Relaxed structures: Zr2TiC

In Zr2TiC, every Ti atom was replaced by V, Nb or Mo. Each began in the structure of Zr2TiC, and the atoms and the lattice relaxed within its symmetry.

Zr2TiC (P-6m2), relaxed in BEEF-vdW (VASP):
{"group": "P-6m2", "cell": {"a": 3.183, "c": 15.702}, "sites": [["C", "2g", 0, 0, 0.2637], ["Ti", "2i", "2/3", "1/3", 0.3338], ["Zr", "1d", "1/3", "2/3", 0.5], ["Zr", "1e", "2/3", "1/3", 0], ["Zr", "2h", "1/3", "2/3", 0.1759]]}

Zr2TiC (P-6m2), relaxed in r2SCAN+SOC (our DFT code):
{"group": "P-6m2", "cell": {"a": 3.182, "c": 15.719}, "sites": [["C", "2g", 0, 0, 0.2634], ["Ti", "2i", "2/3", "1/3", 0.3329], ["Zr", "1d", "1/3", "2/3", 0.5], ["Zr", "1e", "2/3", "1/3", 0], ["Zr", "2h", "1/3", "2/3", 0.1758]]}

Zr2TiC (P-6m2), relaxed in HSE06 (our DFT code):
{"group": "P-6m2", "cell": {"a": 3.171, "c": 15.676}, "sites": [["C", "2g", 0, 0, 0.2634], ["Ti", "2i", "2/3", "1/3", 0.3325], ["Zr", "1d", "1/3", "2/3", 0.5], ["Zr", "1e", "2/3", "1/3", 0], ["Zr", "2h", "1/3", "2/3", 0.1762]]}

Zr2TiC (P-6m2), relaxed in HISS (our DFT code):
{"group": "P-6m2", "cell": {"a": 3.173, "c": 15.654}, "sites": [["C", "2g", 0, 0, 0.2634], ["Ti", "2i", "2/3", "1/3", 0.3319], ["Zr", "1d", "1/3", "2/3", 0.5], ["Zr", "1e", "2/3", "1/3", 0], ["Zr", "2h", "1/3", "2/3", 0.1759]]}

Zr2VC (P-6m2), unstable to distortion according to a learned potential, relaxed in PBEsol (our DFT code):
{"group": "P-6m2", "cell": {"a": 3.08, "c": 15.302}, "sites": [["C", "2g", 0, 0, 0.2736], ["V", "2i", "2/3", "1/3", 0.3391], ["Zr", "1d", "1/3", "2/3", 0.5], ["Zr", "1e", "2/3", "1/3", 0], ["Zr", "2h", "1/3", "2/3", 0.1813]]}

Zr2VC (P-6m2), unstable to distortion according to a learned potential, relaxed in BEEF-vdW (VASP):
{"group": "P-6m2", "cell": {"a": 3.126, "c": 15.403}, "sites": [["C", "2g", 0, 0, 0.2731], ["V", "2i", "2/3", "1/3", 0.3386], ["Zr", "1d", "1/3", "2/3", 0.5], ["Zr", "1e", "2/3", "1/3", 0], ["Zr", "2h", "1/3", "2/3", 0.1807]]}

Zr2VC (P-6m2), unstable to distortion according to a learned potential, relaxed in r2SCAN+SOC (our DFT code):
{"group": "P-6m2", "cell": {"a": 3.12, "c": 15.399}, "sites": [["C", "2g", 0, 0, 0.2735], ["V", "2i", "2/3", "1/3", 0.3382], ["Zr", "1d", "1/3", "2/3", 0.5], ["Zr", "1e", "2/3", "1/3", 0], ["Zr", "2h", "1/3", "2/3", 0.1808]]}

Zr2VC (P-6m2), unstable to distortion according to a learned potential, relaxed in HSE06 (our DFT code):
{"group": "P-6m2", "cell": {"a": 3.105, "c": 15.351}, "sites": [["C", "2g", 0, 0, 0.2744], ["V", "2i", "2/3", "1/3", 0.3381], ["Zr", "1d", "1/3", "2/3", 0.5], ["Zr", "1e", "2/3", "1/3", 0], ["Zr", "2h", "1/3", "2/3", 0.1814]]}

Zr2VC (P-6m2), unstable to distortion according to a learned potential, relaxed in HISS (our DFT code):
{"group": "P-6m2", "cell": {"a": 3.109, "c": 15.261}, "sites": [["C", "2g", 0, 0, 0.2754], ["V", "2i", "2/3", "1/3", 0.3385], ["Zr", "1d", "1/3", "2/3", 0.5], ["Zr", "1e", "2/3", "1/3", 0], ["Zr", "2h", "1/3", "2/3", 0.1809]]}

Zr2NbC (P-6m2), relaxed in PBEsol (our DFT code):
{"group": "P-6m2", "cell": {"a": 3.165, "c": 15.642}, "sites": [["C", "2g", 0, 0, 0.2601], ["Nb", "2i", "2/3", "1/3", 0.3367], ["Zr", "1d", "1/3", "2/3", 0.5], ["Zr", "1e", "2/3", "1/3", 0], ["Zr", "2h", "1/3", "2/3", 0.1736]]}

Zr2NbC (P-6m2), relaxed in BEEF-vdW (VASP):
{"group": "P-6m2", "cell": {"a": 3.201, "c": 15.786}, "sites": [["C", "2g", 0, 0, 0.2602], ["Nb", "2i", "2/3", "1/3", 0.3365], ["Zr", "1d", "1/3", "2/3", 0.5], ["Zr", "1e", "2/3", "1/3", 0], ["Zr", "2h", "1/3", "2/3", 0.1736]]}

Zr2NbC (P-6m2), relaxed in r2SCAN+SOC (our DFT code):
{"group": "P-6m2", "cell": {"a": 3.203, "c": 15.772}, "sites": [["C", "2g", 0, 0, 0.2603], ["Nb", "2i", "2/3", "1/3", 0.3365], ["Zr", "1d", "1/3", "2/3", 0.5], ["Zr", "1e", "2/3", "1/3", 0], ["Zr", "2h", "1/3", "2/3", 0.1739]]}

Zr2NbC (P-6m2), relaxed in HSE06 (our DFT code):
{"group": "P-6m2", "cell": {"a": 3.194, "c": 15.728}, "sites": [["C", "2g", 0, 0, 0.2603], ["Nb", "2i", "2/3", "1/3", 0.3358], ["Zr", "1d", "1/3", "2/3", 0.5], ["Zr", "1e", "2/3", "1/3", 0], ["Zr", "2h", "1/3", "2/3", 0.1743]]}

Zr2NbC (P-6m2), relaxed in HISS (our DFT code):
{"group": "P-6m2", "cell": {"a": 3.198, "c": 15.71}, "sites": [["C", "2g", 0, 0, 0.2602], ["Nb", "2i", "2/3", "1/3", 0.335], ["Zr", "1d", "1/3", "2/3", 0.5], ["Zr", "1e", "2/3", "1/3", 0], ["Zr", "2h", "1/3", "2/3", 0.1743]]}

Zr2MoC (P-6m2), unstable to distortion according to a learned potential, relaxed in PBEsol (our DFT code):
{"group": "P-6m2", "cell": {"a": 3.13, "c": 15.392}, "sites": [["C", "2g", 0, 0, 0.2666], ["Mo", "2i", "2/3", "1/3", 0.3381], ["Zr", "1d", "1/3", "2/3", 0.5], ["Zr", "1e", "2/3", "1/3", 0], ["Zr", "2h", "1/3", "2/3", 0.1786]]}

Zr2MoC (P-6m2), unstable to distortion according to a learned potential, relaxed in BEEF-vdW (VASP):
{"group": "P-6m2", "cell": {"a": 3.17, "c": 15.516}, "sites": [["C", "2g", 0, 0, 0.2664], ["Mo", "2i", "2/3", "1/3", 0.3379], ["Zr", "1d", "1/3", "2/3", 0.5], ["Zr", "1e", "2/3", "1/3", 0], ["Zr", "2h", "1/3", "2/3", 0.1785]]}

Zr2MoC (P-6m2), unstable to distortion according to a learned potential, relaxed in r2SCAN+SOC (our DFT code):
{"group": "P-6m2", "cell": {"a": 3.166, "c": 15.483}, "sites": [["C", "2g", 0, 0, 0.267], ["Mo", "2i", "2/3", "1/3", 0.3385], ["Zr", "1d", "1/3", "2/3", 0.5], ["Zr", "1e", "2/3", "1/3", 0], ["Zr", "2h", "1/3", "2/3", 0.179]]}

Zr2MoC (P-6m2), unstable to distortion according to a learned potential, relaxed in HSE06 (our DFT code):
{"group": "P-6m2", "cell": {"a": 3.158, "c": 15.392}, "sites": [["C", "2g", 0, 0, 0.2676], ["Mo", "2i", "2/3", "1/3", 0.3386], ["Zr", "1d", "1/3", "2/3", 0.5], ["Zr", "1e", "2/3", "1/3", 0], ["Zr", "2h", "1/3", "2/3", 0.1804]]}

Zr2MoC (P-6m2), unstable to distortion according to a learned potential, relaxed in HISS (our DFT code):
{"group": "P-6m2", "cell": {"a": 3.157, "c": 15.351}, "sites": [["C", "2g", 0, 0, 0.2678], ["Mo", "2i", "2/3", "1/3", 0.3388], ["Zr", "1d", "1/3", "2/3", 0.5], ["Zr", "1e", "2/3", "1/3", 0], ["Zr", "2h", "1/3", "2/3", 0.1805]]}

Zr2VC (P-6m2), held on the lattice of Zr2TiC, relaxed in r2SCAN (our DFT code):
{"group": "P-6m2", "cell": {"a": 3.182, "c": 15.72}, "sites": [["C", "2g", 0, 0, 0.2733], ["V", "2i", "2/3", "1/3", 0.3363], ["Zr", "1d", "1/3", "2/3", 0.5], ["Zr", "1e", "2/3", "1/3", 0], ["Zr", "2h", "1/3", "2/3", 0.1835]]}

Zr2VC (P-6m2), held on the lattice of Zr2TiC, relaxed in PBEsol (our DFT code):
{"group": "P-6m2", "cell": {"a": 3.143, "c": 15.572}, "sites": [["C", "2g", 0, 0, 0.2731], ["V", "2i", "2/3", "1/3", 0.3369], ["Zr", "1d", "1/3", "2/3", 0.5], ["Zr", "1e", "2/3", "1/3", 0], ["Zr", "2h", "1/3", "2/3", 0.1836]]}

Zr2VC (P-6m2), held on the lattice of Zr2TiC, relaxed in BEEF-vdW (VASP):
{"group": "P-6m2", "cell": {"a": 3.183, "c": 15.702}, "sites": [["C", "2g", 0, 0, 0.2727], ["V", "2i", "2/3", "1/3", 0.3365], ["Zr", "1d", "1/3", "2/3", 0.5], ["Zr", "1e", "2/3", "1/3", 0], ["Zr", "2h", "1/3", "2/3", 0.1829]]}

Zr2VC (P-6m2), held on the lattice of Zr2TiC, relaxed in r2SCAN+SOC (our DFT code):
{"group": "P-6m2", "cell": {"a": 3.182, "c": 15.719}, "sites": [["C", "2g", 0, 0, 0.2733], ["V", "2i", "2/3", "1/3", 0.3363], ["Zr", "1d", "1/3", "2/3", 0.5], ["Zr", "1e", "2/3", "1/3", 0], ["Zr", "2h", "1/3", "2/3", 0.1835]]}

Zr2VC (P-6m2), held on the lattice of Zr2TiC, relaxed in HSE06 (our DFT code):
{"group": "P-6m2", "cell": {"a": 3.171, "c": 15.677}, "sites": [["C", "2g", 0, 0, 0.2746], ["V", "2i", "2/3", "1/3", 0.3369], ["Zr", "1d", "1/3", "2/3", 0.5], ["Zr", "1e", "2/3", "1/3", 0], ["Zr", "2h", "1/3", "2/3", 0.1846]]}

Zr2VC (P-6m2), held on the lattice of Zr2TiC, relaxed in HISS (our DFT code):
{"group": "P-6m2", "cell": {"a": 3.173, "c": 15.655}, "sites": [["C", "2g", 0, 0, 0.276], ["V", "2i", "2/3", "1/3", 0.3375], ["Zr", "1d", "1/3", "2/3", 0.5], ["Zr", "1e", "2/3", "1/3", 0], ["Zr", "2h", "1/3", "2/3", 0.1845]]}
